Computed properties of ZrCu2Au (Fm-3m)

This crystal was modelled from ZrCu2Cd (Fm-3m) by replacing Cd by Au.

We optimised the atoms and lattice with plane-wave PBE in GPAW, keeping the symmetry. For comparison we relaxed it with the machine-learned potential MACE-MPA-0 and SCAN (GPAW).

Computing times, on virtual CPUs of a shared server
Method | k-points | One run
PBE (GPAW) | 10×10×10 | 67 s on 2 CPUs
SCAN (GPAW) | 10×10×10 | 3 min on 2 CPUs
MACE-MPA-0 | n/a | under 1 s on 1 CPU
One run is the wall time to compute the 4-atom cell from scratch, at fixed geometry with those k-points, plus any analysis of its bands, orbitals and charges, which differs between methods.

A machine-learned potential finds that this structure, once disturbed, distorts and gains at least 30 meV per atom. The density of states is a broadened average over interpolated bands, and can be 20% or more from the value at the Fermi level itself. The Fermi velocity is from interpolated bands, which at times puts it 10 to 20% too low.

Property | PBE | MACE-MPA-0 | SCAN
Formation energy (eV/atom) | −0.288 | −0.265 | −0.383
Volume per atom (Å³) | 15.73 | 15.81 | 15.02
Bulk modulus (GPa) | 142 | 137 | n/a
Density of states at E_F (states/eV per atom) | 0.60 | n/a | 0.46
Shear modulus (GPa) | 41 | 42 | n/a
Highest phonon at Γ (cm⁻¹) | n/a | 178 | n/a
Mean Fermi velocity (10⁵ m/s) | 4.5 | n/a | 5.3

It has no band gap in PBE.

At 0 K, PBE in the program Quantum ESPRESSO finds no imaginary vibration at the zone centre, though MACE-MPA-0 finds it unstable, with imaginary vibration in a supercell of 32 atoms (down to 53i cm⁻¹).

{"space_group": "Fm-3m (No. 225)", "abc_angstrom": [6.313, 6.313, 6.313], "angles": [90, 90, 90], "sites": [["Cu", "8c", 0.25, 0.25, 0.25], ["Zr", "4b", 0, 0, 0.5], ["Au", "4a", 0, 0, 0]]}